Relaxed structures: CdB2HfO6

Biaxial strain was applied to CdB2HfO6 in the (0001) plane. Positive strain is tensile. The atoms and the rest of the lattice relaxed, so that the only stress is the imposed one.

CdB2HfO6 (R-3), +0.8% biaxial strain in the (0001) plane, relaxed in PBEsol (GPAW):
{"group": "R-3", "cell": {"a": 4.939, "c": 15.428}, "sites": [["B", "6c", 0, 0, 0.2459], ["Cd", "3a", 0, 0, 0], ["Hf", "3b", 0, 0, 0.5], ["O", "18f", 0.0295, 0.2937, 0.2455]]}

CdB2HfO6 (R-3), +1.6% biaxial strain in the (0001) plane, relaxed in PBEsol (GPAW):
{"group": "R-3", "cell": {"a": 4.978, "c": 15.278}, "sites": [["B", "6c", 0, 0, 0.2458], ["Cd", "3a", 0, 0, 0], ["Hf", "3b", 0, 0, 0.5], ["O", "18f", 0.0312, 0.2926, 0.2455]]}

CdB2HfO6 (R-3), +2.4% biaxial strain in the (0001) plane, relaxed in PBEsol (GPAW):
{"group": "R-3", "cell": {"a": 5.018, "c": 15.135}, "sites": [["B", "6c", 0, 0, 0.2457], ["Cd", "3a", 0, 0, 0], ["Hf", "3b", 0, 0, 0.5], ["O", "18f", 0.0327, 0.7412, 0.2454]]}

CdB2HfO6 (R-3), +2.4% biaxial strain in the (0001) plane, other dimensions held, relaxed in PBEsol (GPAW):
{"group": "R-3", "cell": {"a": 5.018, "c": 15.588}, "sites": [["B", "6c", 0, 0, 0.2447], ["Cd", "3a", 0, 0, 0], ["Hf", "3b", 0, 0, 0.5], ["O", "18f", 0.0335, 0.741, 0.2445]]}
